Relaxed structures: PtSn2

In PtSn2, one Pt atom in 8 was replaced by Ge, In or Pb. All runs used one cell of 24 atoms, in which the atoms and the lattice relaxed.

Ge substituting for Pt in PtSn2 (Fm-3m), 1 in 8, relaxed in r2SCAN:
{"group": "Fm-3m", "cell": {"a": 13.059}, "sites": [["Ge", "4a", 0, 0, 0], ["Pt", "4b", 0, 0, 0.5], ["Pt", "24d", 0, 0.25, 0.25], ["Sn", "32f", 0.1244, 0.1244, 0.3756], ["Sn", "32f", 0.1287, 0.1287, 0.1287]]}

Ge substituting for Pt in PtSn2 (Fm-3m), 1 in 8, relaxed in PBEsol:
{"group": "Fm-3m", "cell": {"a": 13.008}, "sites": [["Ge", "4a", 0, 0, 0], ["Pt", "4b", 0, 0, 0.5], ["Pt", "24d", 0, 0.25, 0.25], ["Sn", "32f", 0.1244, 0.1244, 0.3756], ["Sn", "32f", 0.1287, 0.1287, 0.1287]]}

Ge substituting for Pt in PtSn2 (Fm-3m), 1 in 8, relaxed in r2SCAN+SOC:
{"group": "Fm-3m", "cell": {"a": 13.047}, "sites": [["Ge", "4a", 0, 0, 0], ["Pt", "4b", 0, 0, 0.5], ["Pt", "24d", 0, 0.25, 0.25], ["Sn", "32f", 0.1243, 0.1243, 0.3757], ["Sn", "32f", 0.1287, 0.1287, 0.1287]]}

Ge substituting for Pt in PtSn2 (Fm-3m), 1 in 8, relaxed in HSE06:
{"group": "Fm-3m", "cell": {"a": 13.031}, "sites": [["Ge", "4a", 0, 0, 0], ["Pt", "4b", 0, 0, 0.5], ["Pt", "24d", 0, 0.25, 0.25], ["Sn", "32f", 0.1243, 0.1243, 0.3757], ["Sn", "32f", 0.1287, 0.1287, 0.1287]]}

In substituting for Pt in PtSn2 (Fm-3m), 1 in 8, relaxed in r2SCAN:
{"group": "Fm-3m", "cell": {"a": 13.127}, "sites": [["In", "4a", 0, 0, 0], ["Pt", "4b", 0, 0, 0.5], ["Pt", "24d", 0, 0.25, 0.25], ["Sn", "32f", 0.1241, 0.1241, 0.3759], ["Sn", "32f", 0.1308, 0.1308, 0.1308]]}

In substituting for Pt in PtSn2 (Fm-3m), 1 in 8, relaxed in PBEsol:
{"group": "Fm-3m", "cell": {"a": 13.068}, "sites": [["In", "4a", 0, 0, 0], ["Pt", "4b", 0, 0, 0.5], ["Pt", "24d", 0, 0.25, 0.25], ["Sn", "32f", 0.1241, 0.1241, 0.3759], ["Sn", "32f", 0.1308, 0.1308, 0.1308]]}

In substituting for Pt in PtSn2 (Fm-3m), 1 in 8, relaxed in r2SCAN+SOC:
{"group": "Fm-3m", "cell": {"a": 13.106}, "sites": [["In", "4a", 0, 0, 0], ["Pt", "4b", 0, 0, 0.5], ["Pt", "24d", 0, 0.25, 0.25], ["Sn", "32f", 0.1241, 0.1241, 0.3759], ["Sn", "32f", 0.1308, 0.1308, 0.1308]]}

In substituting for Pt in PtSn2 (Fm-3m), 1 in 8, relaxed in HSE06:
{"group": "Fm-3m", "cell": {"a": 13.103}, "sites": [["In", "4a", 0, 0, 0], ["Pt", "4b", 0, 0, 0.5], ["Pt", "24d", 0, 0.25, 0.25], ["Sn", "32f", 0.1241, 0.1241, 0.3759], ["Sn", "32f", 0.1309, 0.1309, 0.1309]]}

Pb substituting for Pt in PtSn2 (Fm-3m), 1 in 8, relaxed in r2SCAN:
{"group": "Fm-3m", "cell": {"a": 13.192}, "sites": [["Pb", "4a", 0, 0, 0], ["Pt", "4b", 0, 0, 0.5], ["Pt", "24d", 0, 0.25, 0.25], ["Sn", "32f", 0.1234, 0.1234, 0.3766], ["Sn", "32f", 0.1338, 0.1338, 0.1338]]}

Pb substituting for Pt in PtSn2 (Fm-3m), 1 in 8, relaxed in PBEsol:
{"group": "Fm-3m", "cell": {"a": 13.134}, "sites": [["Pb", "4a", 0, 0, 0], ["Pt", "4b", 0, 0, 0.5], ["Pt", "24d", 0, 0.25, 0.25], ["Sn", "32f", 0.1235, 0.1235, 0.3765], ["Sn", "32f", 0.134, 0.134, 0.134]]}

Pb substituting for Pt in PtSn2 (Fm-3m), 1 in 8, relaxed in r2SCAN+SOC:
{"group": "Fm-3m", "cell": {"a": 13.173}, "sites": [["Pb", "4a", 0, 0, 0], ["Pt", "4b", 0, 0, 0.5], ["Pt", "24d", 0, 0.25, 0.25], ["Sn", "32f", 0.1234, 0.1234, 0.3766], ["Sn", "32f", 0.1338, 0.1338, 0.1338]]}

Pb substituting for Pt in PtSn2 (Fm-3m), 1 in 8, relaxed in HSE06:
{"group": "Fm-3m", "cell": {"a": 13.164}, "sites": [["Pb", "4a", 0, 0, 0], ["Pt", "4b", 0, 0, 0.5], ["Pt", "24d", 0, 0.25, 0.25], ["Sn", "32f", 0.1234, 0.1234, 0.3766], ["Sn", "32f", 0.1337, 0.1337, 0.1337]]}
